Relaxed structures: Zr2Al2Si2C5

The amount of Ga in Zr2Al2Si2C5 was varied, by putting it in place of one Al atom in cells of 44 and 22 atoms. In each cell the atoms and the lattice relaxed.

Zr2Al2Si2C5 (R-3m), relaxed in HSE06:
{"group": "R-3m", "cell": {"a": 3.272, "c": 40.424}, "sites": [["Al", "6c", 0, 0, 0.3101], ["C", "3b", 0, 0, 0.5], ["C", "6c", 0, 0, 0.2413], ["C", "6c", 0, 0, 0.3644], ["Si", "6c", 0, 0, 0.4099], ["Zr", "6c", 0, 0, 0.1358]]}

Zr2Al2Si2C5 (R-3m), relaxed in HISS:
{"group": "R-3m", "cell": {"a": 3.259, "c": 40.316}, "sites": [["Al", "6c", 0, 0, 0.3102], ["C", "3b", 0, 0, 0.5], ["C", "6c", 0, 0, 0.2416], ["C", "6c", 0, 0, 0.3643], ["Si", "6c", 0, 0, 0.4097], ["Zr", "6c", 0, 0, 0.1358]]}

Ga substituting for Al in Zr2Al2Si2C5 (R-3m), 12.5% Ga, relaxed in r2SCAN:
{"group": "R3m", "cell": {"a": 6.561, "c": 40.763}, "sites": [["Al", "3a", 0, 0, 0.3099], ["Al", "9b", 0.0014, 0.5007, 0.3098], ["Al", "9b", 0.167, 0.3341, 0.0228], ["C", "3a", 0, 0, 0.2418], ["C", "3a", 0, 0, 0.3643], ["C", "3a", 0, 0, 0.5001], ["C", "3a", 0, 0, 0.6345], ["C", "3a", 0, 0, 0.7588], ["C", "9b", 0.0002, 0.5001, 0.6357], ["C", "9b", 0.1667, 0.3335, 0.8334], ["C", "9b", 0.1668, 0.3336, 0.092], ["C", "9b", 0.1673, 0.3346, 0.5749], ["C", "9b", 0.1682, 0.3365, 0.6979], ["Ga", "3a", 0, 0, 0.6901], ["Si", "3a", 0, 0, 0.4098], ["Si", "3a", 0, 0, 0.5896], ["Si", "9b", 0.0002, 0.5001, 0.5902], ["Si", "9b", 0.1671, 0.3341, 0.7434], ["Zr", "3a", 0, 0, 0.1358], ["Zr", "3a", 0, 0, 0.8644], ["Zr", "9b", 0, 0.5, 0.1358], ["Zr", "9b", 0.1667, 0.3334, 0.1977]]}

Ga substituting for Al in Zr2Al2Si2C5 (R-3m), 12.5% Ga, relaxed in PBEsol:
{"group": "R3m", "cell": {"a": 6.551, "c": 40.382}, "sites": [["Al", "3a", 0, 0, 0.6904], ["Al", "9b", 0.0006, 0.5003, 0.3102], ["Al", "9b", 0.1673, 0.3347, 0.0239], ["C", "3a", 0, 0, 0.2402], ["C", "3a", 0, 0, 0.3658], ["C", "3a", 0, 0, 0.4999], ["C", "3a", 0, 0, 0.6354], ["C", "3a", 0, 0, 0.7591], ["C", "9b", 0.0002, 0.5001, 0.4999], ["C", "9b", 0.0003, 0.5002, 0.2405], ["C", "9b", 0.0013, 0.5007, 0.7594], ["C", "9b", 0.0025, 0.5013, 0.6351], ["C", "9b", 0.1667, 0.3335, 0.698], ["Ga", "3a", 0, 0, 0.3098], ["Si", "3a", 0, 0, 0.4112], ["Si", "3a", 0, 0, 0.5894], ["Si", "9b", 0.0006, 0.5003, 0.5891], ["Si", "9b", 0.1668, 0.3336, 0.7439], ["Zr", "3a", 0, 0, 0.1355], ["Zr", "3a", 0, 0, 0.8643], ["Zr", "9b", 0, 0.5, 0.1355], ["Zr", "9b", 0.1667, 0.3334, 0.1977]]}

Ga substituting for Al in Zr2Al2Si2C5 (R-3m), 12.5% Ga, relaxed in HSE06:
{"group": "R3m", "cell": {"a": 6.543, "c": 40.604}, "sites": [["Al", "3a", 0, 0, 0.3098], ["Al", "9b", 0.0013, 0.5006, 0.3097], ["Al", "9b", 0.167, 0.3339, 0.0229], ["C", "3a", 0, 0, 0.2414], ["C", "3a", 0, 0, 0.3645], ["C", "3a", 0, 0, 0.5001], ["C", "3a", 0, 0, 0.6344], ["C", "3a", 0, 0, 0.7592], ["C", "9b", 0.0001, 0.5001, 0.6356], ["C", "9b", 0.1667, 0.3335, 0.8334], ["C", "9b", 0.1668, 0.3336, 0.0923], ["C", "9b", 0.1672, 0.3345, 0.5745], ["C", "9b", 0.1683, 0.3366, 0.6981], ["Ga", "3a", 0, 0, 0.6902], ["Si", "3a", 0, 0, 0.4101], ["Si", "3a", 0, 0, 0.5894], ["Si", "9b", 0.0001, 0.5001, 0.59], ["Si", "9b", 0.1671, 0.3342, 0.7437], ["Zr", "3a", 0, 0, 0.136], ["Zr", "3a", 0, 0, 0.8643], ["Zr", "9b", 0, 0.5, 0.1359], ["Zr", "9b", 0.1667, 0.3334, 0.1976]]}

Ga substituting for Al in Zr2Al2Si2C5 (R-3m), 12.5% Ga, relaxed in HISS:
{"group": "R3m", "cell": {"a": 6.517, "c": 40.467}, "sites": [["Al", "3a", 0, 0, 0.69], ["Al", "9b", 0.0005, 0.5003, 0.3105], ["Al", "9b", 0.1672, 0.3345, 0.0236], ["C", "3a", 0, 0, 0.2411], ["C", "3a", 0, 0, 0.3655], ["C", "3a", 0, 0, 0.4999], ["C", "3a", 0, 0, 0.6356], ["C", "3a", 0, 0, 0.7583], ["C", "9b", 0.0001, 0.5001, 0.4999], ["C", "9b", 0.0003, 0.5001, 0.2412], ["C", "9b", 0.0011, 0.5005, 0.7586], ["C", "9b", 0.0029, 0.5014, 0.6354], ["C", "9b", 0.1667, 0.3334, 0.6977], ["Ga", "3a", 0, 0, 0.3101], ["Si", "3a", 0, 0, 0.4104], ["Si", "3a", 0, 0, 0.5901], ["Si", "9b", 0.0007, 0.5003, 0.5899], ["Si", "9b", 0.1667, 0.3334, 0.7432], ["Zr", "3a", 0, 0, 0.1357], ["Zr", "3a", 0, 0, 0.8641], ["Zr", "9b", 0, 0.5, 0.8641], ["Zr", "9b", 0, 0.5, 0.1357]]}

Ga substituting for Al in Zr2Al2Si2C5 (R-3m), 25% Ga, relaxed in r2SCAN:
22
Lattice="-3.2804 0 0 -1.6402 -2.8409 0 0 1.8939 27.2752" pbc="T T T"
Ga -3.28 -1.894 0.94
C -1.64 -0.947 1.329
Si -1.64 -0.947 3.201
C -3.28 -1.894 3.836
Zr -3.28 0 5.616
C -1.64 -0.947 6.876
Zr -3.28 -1.894 8.139
C -3.28 0 9.923
Si -1.64 -0.947 10.545
C -1.64 -0.947 12.391
Al -3.28 0 12.706
Al -1.64 -0.947 14.582
C -3.28 0 14.895
Si -3.28 0 16.742
C -1.64 -0.947 17.362
Zr -1.64 0.947 19.151
C -3.28 0 20.41
Zr -1.64 -0.947 21.672
C -1.64 0.947 23.466
Si -3.28 0 24.077
C -3.28 0 25.93
Al -1.64 0.947 26.236

Ga substituting for Al in Zr2Al2Si2C5 (R-3m), 25% Ga, relaxed in PBEsol:
22
Lattice="-3.2759 0 0 -1.638 -2.837 0 0 1.8914 26.9908" pbc="T T T"
Ga -3.276 -1.891 0.937
C -1.638 -0.946 1.325
Si -1.638 -0.946 3.198
C -3.276 -1.891 3.83
Zr -3.276 0 5.548
C -1.638 -0.946 6.803
Zr -3.276 -1.891 8.062
C -3.276 0 9.781
Si -1.638 -0.946 10.401
C -1.638 -0.946 12.247
Al -3.276 0 12.562
Al -1.638 -0.946 14.445
C -3.276 0 14.757
Si -3.276 0 16.604
C -1.638 -0.946 17.222
Zr -1.638 0.946 18.945
C -3.276 0 20.2
Zr -1.638 -0.946 21.457
C -1.638 0.946 23.185
Si -3.276 0 23.794
C -3.276 0 25.647
Al -1.638 0.946 25.951

Ga substituting for Al in Zr2Al2Si2C5 (R-3m), 25% Ga, relaxed in HSE06:
22
Lattice="-3.2726 0 0 -1.6363 -2.8341 0 0 1.8894 27.1523" pbc="T T T"
Ga -3.273 -1.889 0.943
C -1.636 -0.945 1.328
Si -1.636 -0.945 3.196
C -3.273 -1.889 3.83
Zr -3.273 0 5.597
C -1.636 -0.945 6.844
Zr -3.273 -1.889 8.094
C -3.273 0 9.864
Si -1.636 -0.945 10.485
C -1.636 -0.945 12.328
Al -3.273 0 12.644
Al -1.636 -0.945 14.519
C -3.273 0 14.836
Si -3.273 0 16.679
C -1.636 -0.945 17.301
Zr -1.636 0.945 19.073
C -3.273 0 20.32
Zr -1.636 -0.945 21.568
C -1.636 0.945 23.346
Si -3.273 0 23.959
C -3.273 0 25.808
Al -1.636 0.945 26.115

Ga substituting for Al in Zr2Al2Si2C5 (R-3m), 25% Ga, relaxed in HISS:
22
Lattice="-3.2592 0 0 -1.6296 -2.8225 0 0 1.8817 27.0582" pbc="T T T"
Ga -3.259 -1.882 0.935
C -1.63 -0.941 1.317
Si -1.63 -0.941 3.175
C -3.259 -1.882 3.806
Zr -3.259 0 5.574
C -1.63 -0.941 6.819
Zr -3.259 -1.882 8.065
C -3.259 0 9.837
Si -1.63 -0.941 10.456
C -1.63 -0.941 12.288
Al -3.259 0 12.604
Al -1.63 -0.941 14.465
C -3.259 0 14.781
Si -3.259 0 16.613
C -1.63 -0.941 17.233
Zr -1.63 0.941 19.007
C -3.259 0 20.251
Zr -1.63 -0.941 21.496
C -1.63 0.941 23.277
Si -3.259 0 23.887
C -3.259 0 25.725
Al -1.63 0.941 26.03
